Ir3PtNi2 (P3m1)

Ir3PtNi2 was derived from Ru3PtNi2 (P3m1; itself made from Ru by substitution) by replacing Ru by Ir.

PBEsol: plane-wave DFT (VASP), gave the structure
HSE06: hybrid DFT (our DFT code), at the PBEsol geometry

Computing times, on virtual CPUs of a shared AMD EPYC server
Method | k-points | One run
PBEsol (VASP) | 17×17×3 | not given
MS-PBEl (VASP) | 17×17×3 | not given
HSE06 (our DFT code) | 14×14×3 | 2.9 min on 12 CPUs
HISS (our DFT code) | 14×14×3 | 2.5 min on 12 CPUs
PBEsol+DMFT (w2dynamics) | 22×22×4 | not given
One run is the wall time to compute the 6-atom cell from scratch, at fixed geometry with those k-points, plus any analysis of its bands, orbitals and charges, which differs between methods. DMFT's k-points and times are for primitive cells, which can have fewer atoms, and one run covers its bands and all the iterations of its loop.

The anisotropy is the energy with the spins across an axis, as a mean over such directions, less that with them along it. Here that axis is the crystal's main axis of symmetry. It is the spin-orbit part alone, with no dipolar or shape energy, for a perfectly ordered crystal at 0 K, from the magnetic force theorem on a finer k-mesh than the one listed (in the first method, 28×28×5). In tests on 17 metals, PBEsol gave the measured sign for 16, but came within a factor of two for only 10. HSE06 tends to make a metal's bands too wide and its moments too large, so a GGA is often nearer to measurement. The spins were started parallel, and another order may lie lower.

Formation energy (eV/atom): PBEsol gives 0.105
Spin moment per atom (μB): PBEsol gives 0.25, HSE06 gives 0.46
Volume per atom (Å³): PBEsol gives 13.29
Magnetocrystalline anisotropy (positive for an easy axis), in meV/atom: PBEsol gives 0.032

It has no band gap in PBEsol, and the states at the Fermi level are mainly Ni d and Ir d. It has none in HSE06 or HISS either. With levels on about a quarter more k-points along each axis than its usual fine mesh, PBEsol gives a magnetocrystalline anisotropy (positive for an easy axis) of 0.048 meV/atom. r2SCAN in our DFT code has no result, as its electronic state failed the program's own checks. Dynamical mean-field theory (PBEsol+DMFT in w2dynamics; U = 8.5 eV and J = 0.93 eV on Ni d) describes the paramagnet at 600 K. Such results depend on U and J. The paramagnet is a Fermi liquid. It has a mass enhancement of 1.5 and no large unscreened d moment.

At 0 K, the machine-learned potential SevenNet-l3i5 finds no imaginary vibration at the zone centre. In PBEsol it is unstable against its elements.

The crystal is trigonal (P3m1). Its primitive cell in POSCAR format:
Ir3PtNi2
1.0
2.6902 0 0
-1.3451 2.3298 0
0 0 12.722
Ni Ir Pt
2 3 1
Direct
0 0 0.2564
0.6667 0.3333 0.4033
0.6667 0.3333 0.0976
0.6667 0.3333 0.7509
0 0 0.9237
0 0 0.5681